Relaxed structures: Mg4Sc5Au

One point defect at a time was put into Mg4Sc5Au: Mg vacancy (8-fold site); Sc vacancy (site 1 of 3); Au vacancy. The perfect cell has 40 atoms. Its lattice was held, and the atoms relaxed.

Mg4Sc5Au (P4/mmm), relaxed in PBEsol:
{"group": "P4/mmm", "cell": {"a": 3.503, "c": 17.664}, "sites": [["Au", "1d", 0.5, 0.5, 0.5], ["Mg", "2h", 0.5, 0.5, 0.1038], ["Mg", "2h", 0.5, 0.5, 0.3085], ["Sc", "1a", 0, 0, 0], ["Sc", "2g", 0, 0, 0.2083], ["Sc", "2g", 0, 0, 0.4115]]}

Mg4Sc5Au (P4/mmm), relaxed in r2SCAN+SOC:
{"group": "P4/mmm", "cell": {"a": 3.539, "c": 17.771}, "sites": [["Au", "1d", 0.5, 0.5, 0.5], ["Mg", "2h", 0.5, 0.5, 0.1037], ["Mg", "2h", 0.5, 0.5, 0.3086], ["Sc", "1a", 0, 0, 0], ["Sc", "2g", 0, 0, 0.208], ["Sc", "2g", 0, 0, 0.412]]}

A neutral Mg vacancy (8-fold site) in Mg4Sc5Au (P4/mmm), 40-atom cell, relaxed in r2SCAN:
{"group": "I4mm", "cell": {"a": 7.082, "c": 35.566}, "sites": [["Au", "2a", 0, 0, 0.4971], ["Au", "2a", 0, 0, 0.9997], ["Au", "4b", 0, 0.5, 0.0001], ["Mg", "2a", 0, 0, 0.097], ["Mg", "2a", 0, 0, 0.1966], ["Mg", "2a", 0, 0, 0.4062], ["Mg", "2a", 0, 0, 0.5958], ["Mg", "2a", 0, 0, 0.7022], ["Mg", "2a", 0, 0, 0.8019], ["Mg", "2a", 0, 0, 0.8999], ["Mg", "4b", 0, 0.5, 0.0961], ["Mg", "4b", 0, 0.5, 0.2], ["Mg", "4b", 0, 0.5, 0.302], ["Mg", "4b", 0, 0.5, 0.4024], ["Sc", "8c", 0.2389, 0.2389, 0.3514], ["Sc", "8c", 0.2393, 0.2393, 0.2528], ["Sc", "8c", 0.2463, 0.2463, 0.6469], ["Sc", "8c", 0.2465, 0.2465, 0.9551], ["Sc", "8c", 0.2499, 0.2499, 0.544]]}

A neutral Mg vacancy (8-fold site) in Mg4Sc5Au (P4/mmm), 40-atom cell, relaxed in PBEsol:
{"group": "I4mm", "cell": {"a": 7.007, "c": 35.327}, "sites": [["Au", "2a", 0, 0, 0.4977], ["Au", "2a", 0, 0, 0.9999], ["Au", "4b", 0, 0.5, 0.4998], ["Mg", "2a", 0, 0, 0.0968], ["Mg", "2a", 0, 0, 0.1965], ["Mg", "2a", 0, 0, 0.4062], ["Mg", "2a", 0, 0, 0.5955], ["Mg", "2a", 0, 0, 0.702], ["Mg", "2a", 0, 0, 0.802], ["Mg", "2a", 0, 0, 0.9003], ["Mg", "4b", 0, 0.5, 0.096], ["Mg", "4b", 0, 0.5, 0.1999], ["Mg", "4b", 0, 0.5, 0.3021], ["Mg", "4b", 0, 0.5, 0.4026], ["Sc", "8c", 0.2397, 0.2397, 0.2526], ["Sc", "8c", 0.2402, 0.2402, 0.3519], ["Sc", "8c", 0.2462, 0.2462, 0.6467], ["Sc", "8c", 0.2468, 0.2468, 0.9551], ["Sc", "8c", 0.2499, 0.2499, 0.5439]]}

A neutral Mg vacancy (8-fold site) in Mg4Sc5Au (P4/mmm), 40-atom cell, relaxed in r2SCAN+SOC:
{"group": "I4mm", "cell": {"a": 7.077, "c": 35.541}, "sites": [["Au", "2a", 0, 0, 0.497], ["Au", "2a", 0, 0, 0.9998], ["Au", "4b", 0, 0.5, 0.0002], ["Mg", "2a", 0, 0, 0.0968], ["Mg", "2a", 0, 0, 0.1965], ["Mg", "2a", 0, 0, 0.4065], ["Mg", "2a", 0, 0, 0.5956], ["Mg", "2a", 0, 0, 0.702], ["Mg", "2a", 0, 0, 0.8021], ["Mg", "2a", 0, 0, 0.9001], ["Mg", "4b", 0, 0.5, 0.0959], ["Mg", "4b", 0, 0.5, 0.1999], ["Mg", "4b", 0, 0.5, 0.3021], ["Mg", "4b", 0, 0.5, 0.4026], ["Sc", "8c", 0.2389, 0.2389, 0.3516], ["Sc", "8c", 0.2395, 0.2395, 0.2528], ["Sc", "8c", 0.2464, 0.2464, 0.6467], ["Sc", "8c", 0.2465, 0.2465, 0.9554], ["Sc", "8c", 0.2499, 0.2499, 0.5437]]}

A neutral Sc vacancy (site 1 of 3) in Mg4Sc5Au (P4/mmm), 40-atom cell, relaxed in r2SCAN:
{"group": "I4/mmm", "cell": {"a": 7.082, "c": 35.566}, "sites": [["Au", "8f", 0.25, 0.25, 0.25], ["Mg", "16m", 0.2345, 0.2345, 0.0497], ["Mg", "16m", 0.2431, 0.2431, 0.3464], ["Sc", "2b", 0, 0, 0.5], ["Sc", "4c", 0, 0.5, 0], ["Sc", "4e", 0, 0, 0.1077], ["Sc", "4e", 0, 0, 0.2047], ["Sc", "4e", 0, 0, 0.2931], ["Sc", "4e", 0, 0, 0.4006], ["Sc", "8g", 0, 0.5, 0.1022], ["Sc", "8g", 0, 0.5, 0.2056]]}

A neutral Sc vacancy (site 1 of 3) in Mg4Sc5Au (P4/mmm), 40-atom cell, relaxed in PBEsol:
{"group": "I4/mmm", "cell": {"a": 7.007, "c": 35.327}, "sites": [["Au", "8f", 0.25, 0.25, 0.25], ["Mg", "16m", 0.2343, 0.2343, 0.0496], ["Mg", "16m", 0.2431, 0.2431, 0.3463], ["Sc", "2b", 0, 0, 0.5], ["Sc", "4c", 0, 0.5, 0], ["Sc", "4e", 0, 0, 0.1079], ["Sc", "4e", 0, 0, 0.2046], ["Sc", "4e", 0, 0, 0.2931], ["Sc", "4e", 0, 0, 0.4007], ["Sc", "8g", 0, 0.5, 0.1024], ["Sc", "8g", 0, 0.5, 0.2056]]}

A neutral Sc vacancy (site 1 of 3) in Mg4Sc5Au (P4/mmm), 40-atom cell, relaxed in r2SCAN+SOC:
{"group": "I4/mmm", "cell": {"a": 7.077, "c": 35.541}, "sites": [["Au", "8f", 0.25, 0.25, 0.25], ["Mg", "16m", 0.2346, 0.2346, 0.0498], ["Mg", "16m", 0.2432, 0.2432, 0.3462], ["Sc", "2b", 0, 0, 0.5], ["Sc", "4c", 0, 0.5, 0], ["Sc", "4e", 0, 0, 0.1078], ["Sc", "4e", 0, 0, 0.205], ["Sc", "4e", 0, 0, 0.2928], ["Sc", "4e", 0, 0, 0.4004], ["Sc", "8g", 0, 0.5, 0.1023], ["Sc", "8g", 0, 0.5, 0.2059]]}

A neutral Au vacancy in Mg4Sc5Au (P4/mmm), 40-atom cell, relaxed in r2SCAN:
{"group": "I4/mmm", "cell": {"a": 7.082, "c": 35.566}, "sites": [["Au", "2a", 0, 0, 0], ["Au", "4c", 0, 0.5, 0], ["Mg", "4e", 0, 0, 0.0945], ["Mg", "4e", 0, 0, 0.1986], ["Mg", "4e", 0, 0, 0.3025], ["Mg", "4e", 0, 0, 0.4025], ["Mg", "8g", 0, 0.5, 0.0955], ["Mg", "8g", 0, 0.5, 0.1983], ["Sc", "8f", 0.25, 0.25, 0.25], ["Sc", "16m", 0.2468, 0.2468, 0.4568], ["Sc", "16m", 0.2476, 0.2476, 0.1463]]}

A neutral Au vacancy in Mg4Sc5Au (P4/mmm), 40-atom cell, relaxed in PBEsol:
{"group": "I4/mmm", "cell": {"a": 7.007, "c": 35.327}, "sites": [["Au", "2a", 0, 0, 0], ["Au", "4c", 0, 0.5, 0], ["Mg", "4e", 0, 0, 0.094], ["Mg", "4e", 0, 0, 0.1985], ["Mg", "4e", 0, 0, 0.3026], ["Mg", "4e", 0, 0, 0.4027], ["Mg", "8g", 0, 0.5, 0.0953], ["Mg", "8g", 0, 0.5, 0.1981], ["Sc", "8f", 0.25, 0.25, 0.25], ["Sc", "16m", 0.2461, 0.2461, 0.4568], ["Sc", "16m", 0.2475, 0.2475, 0.146]]}

A neutral Au vacancy in Mg4Sc5Au (P4/mmm), 40-atom cell, relaxed in r2SCAN+SOC:
{"group": "I4/mmm", "cell": {"a": 7.077, "c": 35.541}, "sites": [["Au", "2a", 0, 0, 0], ["Au", "4c", 0, 0.5, 0], ["Mg", "4e", 0, 0, 0.0944], ["Mg", "4e", 0, 0, 0.1985], ["Mg", "4e", 0, 0, 0.3025], ["Mg", "4e", 0, 0, 0.4027], ["Mg", "8g", 0, 0.5, 0.0953], ["Mg", "8g", 0, 0.5, 0.1982], ["Sc", "8f", 0.25, 0.25, 0.25], ["Sc", "16m", 0.2472, 0.2472, 0.4569], ["Sc", "16m", 0.2477, 0.2477, 0.1461]]}
